Computed properties of PtNiB2 (Amm2)

This crystal was derived from FeNiB2 (Amm2; itself made from NiB by substitution) by replacing Fe by Pt.

The geometry is from PBEsol (VASP, 520 eV cutoff) under symmetry constraints. Values from the machine-learned potential SevenNet-l3i5 follow a separate relaxation.

Computing times, on virtual CPUs of a shared server
Method | k-points | One run
PBEsol (VASP) | 12×13×13 | not given
TPSS (Quantum ESPRESSO) | 12×13×13 | 6.4 min on 8 CPUs
SevenNet-l3i5 | n/a | under 1 s on 1 CPU
One run is the wall time to compute the 4-atom cell from scratch, at fixed geometry with those k-points, plus any analysis of its bands, orbitals and charges, which differs between methods.

The density of states is a broadened average over interpolated bands, and can be 20% or more from the value at the Fermi level itself. The properties listed below are for a state with no moment on Ni. The Fermi velocity is from interpolated bands, which at times puts it 10 to 20% too low.

data_PtNiB2
_symmetry_space_group_name_H-M 'Amm2'
_symmetry_Int_Tables_number 38
_cell_length_a 3.068
_cell_length_b 3.185
_cell_length_c 7.588
_cell_angle_alpha 90
_cell_angle_beta 90
_cell_angle_gamma 90
loop_
_atom_site_label
_atom_site_fract_x
_atom_site_fract_y
_atom_site_fract_z
B1 0.5 0 0.5612
B2 0 0 0.4335
Pt1 0 0 0.1525
Ni1 0.5 0 0.8528

Property | PBEsol | SevenNet-l3i5
Formation energy (eV/atom) | −0.110 | −0.027
Volume per atom (Å³) | 9.27 | 9.73
Density of states at E_F (states/eV per atom) | 0.33 | n/a
Mean Fermi velocity (10⁵ m/s) | 4.3 | n/a

It has no band gap in PBEsol, and the states at the Fermi level are mainly Ni d and Pt d.

At 0 K, SevenNet-l3i5 finds it unstable, with imaginary vibration at the zone centre (down to 171i cm⁻¹).